Ru2IrAg (Pmmm)

The starting structure is that of Ir (Fm-3m), with 1/2 of the Ir replaced by Ru and 1/4 of the Ir replaced by Ag in one ordered arrangement.

How was it computed?
VASP relaxed the cell in PBE, with PBE PAW potentials (Ru_pv, Ag, Ir), a 450 eV cutoff, Gaussian smearing of 0.1 eV. A copy was also relaxed with the machine-learned potential PET-OMAD-S.

Computing times, on virtual CPUs of a shared server
Method | k-points | One run
PBE (VASP) | 13×9×6 | 2.2 min on 1 CPU
PET-OMAD-S | n/a | under 1 s on 1 CPU
One run is the wall time to compute the 4-atom cell from scratch, at fixed geometry with those k-points, plus any analysis of its bands, orbitals and charges, which differs between methods.

The density of states is a broadened average over interpolated bands, and can be 20% or more from the value at the Fermi level itself. The Fermi velocity is from interpolated bands, which at times puts it 10 to 20% too low.

What does the calculation predict?
Property | PBE | PET-OMAD-S
Formation energy (eV/atom) | 0.364 | 0.371
Volume per atom (Å³) | 14.93 | 14.29
Bulk modulus (GPa) | 205 | 229
Density of states at E_F (states/eV per atom) | 1.18 | n/a
Shear modulus (GPa) | 114 | 119
Debye temperature from elasticity (K) | 385 | 390
Highest phonon at Γ (cm⁻¹) | 199 | 222
Mean Fermi velocity (10⁵ m/s) | 3.3 | n/a

It has no band gap in PBE, and the states at the Fermi level are mainly Ru d and Ir d.

What is known of its stability?
At 0 K, PBE finds no imaginary vibration at the zone centre. In PBE it is unstable against its elements.

Where are the atoms?
The crystal is orthorhombic (Pmmm). Its primitive cell in fractional coordinates:
a, b, c = 2.715, 3.9, 5.64 Å; α, β, γ = 90°, 90°, 90°
Ru 0 0 0.7272
Ru 0 0 0.2728
Ag 0.5 0.5 0
Ir 0.5 0.5 0.5